Relaxed structures: CuSe

Biaxial strain was applied to CuSe in the (001) plane. Positive strain is tensile. The atoms and the rest of the lattice relaxed, so that the only stress is the imposed one.

CuSe (Cmcm), -1.6% biaxial strain in the (001) plane, relaxed in PBEsol (Quantum ESPRESSO) (doubtful):
{"group": "Cmcm", "cell": {"a": 3.801, "b": 6.896, "c": 16.961}, "sites": [["Cu", "4c", 0, 0.4463, 0.75], ["Cu", "8f", 0, 0.3474, 0.114], ["Se", "4c", 0, 0.2298, 0.25], ["Se", "8f", 0, 0.0176, 0.0706]]}

CuSe (Cmcm), -0.8% biaxial strain in the (001) plane, relaxed in PBEsol (Quantum ESPRESSO) (doubtful):
{"group": "Cmcm", "cell": {"a": 3.832, "b": 6.952, "c": 16.887}, "sites": [["Cu", "4c", 0, 0.4455, 0.75], ["Cu", "8f", 0, 0.3483, 0.1134], ["Se", "4c", 0, 0.2305, 0.25], ["Se", "8f", 0, 0.0181, 0.071]]}

CuSe (Cmcm), +0.8% biaxial strain in the (001) plane, relaxed in PBEsol (Quantum ESPRESSO) (doubtful):
{"group": "Cmcm", "cell": {"a": 3.894, "b": 7.064, "c": 16.724}, "sites": [["Cu", "4c", 0, 0.4441, 0.25], ["Cu", "8f", 0, 0.3508, 0.6126], ["Se", "4c", 0, 0.2317, 0.75], ["Se", "8f", 0, 0.0194, 0.5718]]}

CuSe (Cmcm), +1.6% biaxial strain in the (001) plane, relaxed in PBEsol (Quantum ESPRESSO) (doubtful):
{"group": "Cmcm", "cell": {"a": 3.925, "b": 7.12, "c": 16.652}, "sites": [["Cu", "4c", 0, 0.4435, 0.25], ["Cu", "8f", 0, 0.3522, 0.6123], ["Se", "4c", 0, 0.2323, 0.75], ["Se", "8f", 0, 0.0201, 0.5721]]}

CuSe (Cmcm), +1.6% biaxial strain in the (001) plane, other dimensions held, relaxed in PBEsol (Quantum ESPRESSO) (doubtful):
{"group": "Cmcm", "cell": {"a": 3.925, "b": 7.12, "c": 16.824}, "sites": [["Cu", "4c", 0, 0.4427, 0.25], ["Cu", "8f", 0, 0.3503, 0.6126], ["Se", "4c", 0, 0.2334, 0.75], ["Se", "8f", 0, 0.0182, 0.5716]]}
